Relaxed structures: CoPt5Cu4

In CoPt5Cu4, every Co atom was replaced by Ni, Mo, Rh or Ir. Each began in the structure of CoPt5Cu4, and the atoms and the lattice relaxed within its symmetry.

CoPt5Cu4 (P4/mmm), spin-polarized, relaxed in r2SCAN:
{"group": "P4/mmm", "cell": {"a": 2.738, "c": 17.963}, "sites": [["Co", "1a", 0, 0, 0], ["Cu", "2g", 0, 0, 0.2009], ["Cu", "2g", 0, 0, 0.4001], ["Pt", "1d", 0.5, 0.5, 0.5], ["Pt", "2h", 0.5, 0.5, 0.0993], ["Pt", "2h", 0.5, 0.5, 0.3001]]}

CoPt5Cu4 (P4/mmm), spin-polarized, relaxed in HSE06:
{"group": "P4/mmm", "cell": {"a": 2.748, "c": 18.178}, "sites": [["Co", "1a", 0, 0, 0], ["Cu", "2g", 0, 0, 0.2024], ["Cu", "2g", 0, 0, 0.4006], ["Pt", "1d", 0.5, 0.5, 0.5], ["Pt", "2h", 0.5, 0.5, 0.1013], ["Pt", "2h", 0.5, 0.5, 0.3011]]}

NiPt5Cu4 (P4/mmm), spin-polarized, relaxed in r2SCAN:
{"group": "P4/mmm", "cell": {"a": 2.743, "c": 17.824}, "sites": [["Cu", "2g", 0, 0, 0.1989], ["Cu", "2g", 0, 0, 0.3996], ["Ni", "1a", 0, 0, 0], ["Pt", "1d", 0.5, 0.5, 0.5], ["Pt", "2h", 0.5, 0.5, 0.0971], ["Pt", "2h", 0.5, 0.5, 0.2991]]}

NiPt5Cu4 (P4/mmm), spin-polarized, relaxed in HSE06:
{"group": "P4/mmm", "cell": {"a": 2.745, "c": 18.076}, "sites": [["Cu", "2g", 0, 0, 0.2003], ["Cu", "2g", 0, 0, 0.4], ["Ni", "1a", 0, 0, 0], ["Pt", "1d", 0.5, 0.5, 0.5], ["Pt", "2h", 0.5, 0.5, 0.0992], ["Pt", "2h", 0.5, 0.5, 0.2999]]}

MoPt5Cu4 (P4/mmm), relaxed in HSE06:
{"group": "P4/mmm", "cell": {"a": 2.764, "c": 18.146}, "sites": [["Cu", "2g", 0, 0, 0.2066], ["Cu", "2g", 0, 0, 0.4021], ["Mo", "1a", 0, 0, 0], ["Pt", "1d", 0.5, 0.5, 0.5], ["Pt", "2h", 0.5, 0.5, 0.1037], ["Pt", "2h", 0.5, 0.5, 0.3034]]}

RhPt5Cu4 (P4/mmm), relaxed in PBEsol:
{"group": "P4/mmm", "cell": {"a": 2.726, "c": 18.112}, "sites": [["Cu", "2g", 0, 0, 0.2048], ["Cu", "2g", 0, 0, 0.4016], ["Pt", "1d", 0.5, 0.5, 0.5], ["Pt", "2h", 0.5, 0.5, 0.105], ["Pt", "2h", 0.5, 0.5, 0.3031], ["Rh", "1a", 0, 0, 0]]}

RhPt5Cu4 (P4/mmm), relaxed in HSE06:
{"group": "P4/mmm", "cell": {"a": 2.741, "c": 18.32}, "sites": [["Cu", "2g", 0, 0, 0.2038], ["Cu", "2g", 0, 0, 0.4014], ["Pt", "1d", 0.5, 0.5, 0.5], ["Pt", "2h", 0.5, 0.5, 0.1029], ["Pt", "2h", 0.5, 0.5, 0.3025], ["Rh", "1a", 0, 0, 0]]}

IrPt5Cu4 (P4/mmm), relaxed in PBEsol:
{"group": "P4/mmm", "cell": {"a": 2.731, "c": 18.123}, "sites": [["Cu", "2g", 0, 0, 0.2058], ["Cu", "2g", 0, 0, 0.4019], ["Ir", "1a", 0, 0, 0], ["Pt", "1d", 0.5, 0.5, 0.5], ["Pt", "2h", 0.5, 0.5, 0.1058], ["Pt", "2h", 0.5, 0.5, 0.3037]]}

IrPt5Cu4 (P4/mmm), relaxed in HSE06:
{"group": "P4/mmm", "cell": {"a": 2.742, "c": 18.365}, "sites": [["Cu", "2g", 0, 0, 0.2048], ["Cu", "2g", 0, 0, 0.4017], ["Ir", "1a", 0, 0, 0], ["Pt", "1d", 0.5, 0.5, 0.5], ["Pt", "2h", 0.5, 0.5, 0.1036], ["Pt", "2h", 0.5, 0.5, 0.3032]]}
